Relaxed structures: Zr5Ge3

Biaxial strain was applied to Zr5Ge3 in the (0001) plane. Positive strain is tensile. The atoms and the rest of the lattice relaxed, so that the only stress is the imposed one.

Zr5Ge3 (P63/mcm), -1% biaxial strain in the (0001) plane, relaxed in r2SCAN (VASP):
{"group": "P6_3/mcm", "cell": {"a": 7.997, "c": 5.645}, "sites": [["Ge", "6g", 0, 0.3885, 0.75], ["Zr", "4d", "1/3", "2/3", 0], ["Zr", "6g", 0, 0.2538, 0.25]]}

Zr5Ge3 (P63/mcm), -1% biaxial strain in the (0001) plane, relaxed in PBEsol (VASP):
{"group": "P6_3/mcm", "cell": {"a": 7.932, "c": 5.585}, "sites": [["Ge", "6g", 0, 0.3897, 0.75], ["Zr", "4d", "1/3", "2/3", 0], ["Zr", "6g", 0, 0.2526, 0.25]]}

Zr5Ge3 (P63/mcm), +1% biaxial strain in the (0001) plane, relaxed in r2SCAN (VASP):
{"group": "P6_3/mcm", "cell": {"a": 8.159, "c": 5.595}, "sites": [["Ge", "6g", 0, 0.3867, 0.75], ["Zr", "4d", "1/3", "2/3", 0], ["Zr", "6g", 0, 0.2554, 0.25]]}

Zr5Ge3 (P63/mcm), +1% biaxial strain in the (0001) plane, relaxed in PBEsol (VASP):
{"group": "P6_3/mcm", "cell": {"a": 8.092, "c": 5.535}, "sites": [["Ge", "6g", 0, 0.3879, 0.75], ["Zr", "4d", "1/3", "2/3", 0], ["Zr", "6g", 0, 0.2542, 0.25]]}

Zr5Ge3 (P63/mcm), +2% biaxial strain in the (0001) plane, relaxed in r2SCAN (VASP):
{"group": "P6_3/mcm", "cell": {"a": 8.239, "c": 5.574}, "sites": [["Ge", "6g", 0, 0.3858, 0.75], ["Zr", "4d", "1/3", "2/3", 0], ["Zr", "6g", 0, 0.2562, 0.25]]}

Zr5Ge3 (P63/mcm), +2% biaxial strain in the (0001) plane, relaxed in PBEsol (VASP):
{"group": "P6_3/mcm", "cell": {"a": 8.172, "c": 5.514}, "sites": [["Ge", "6g", 0, 0.3871, 0.75], ["Zr", "4d", "1/3", "2/3", 0], ["Zr", "6g", 0, 0.2551, 0.25]]}

Zr5Ge3 (P63/mcm), +2% biaxial strain in the (0001) plane, other dimensions held, relaxed in r2SCAN (VASP):
{"group": "P6_3/mcm", "cell": {"a": 8.239, "c": 5.619}, "sites": [["Ge", "6g", 0, 0.3858, 0.75], ["Zr", "4d", "1/3", "2/3", 0], ["Zr", "6g", 0, 0.2567, 0.25]]}

Zr5Ge3 (P63/mcm), +2% biaxial strain in the (0001) plane, other dimensions held, relaxed in PBEsol (VASP):
{"group": "P6_3/mcm", "cell": {"a": 8.172, "c": 5.559}, "sites": [["Ge", "6g", 0, 0.3871, 0.75], ["Zr", "4d", "1/3", "2/3", 0], ["Zr", "6g", 0, 0.2555, 0.25]]}
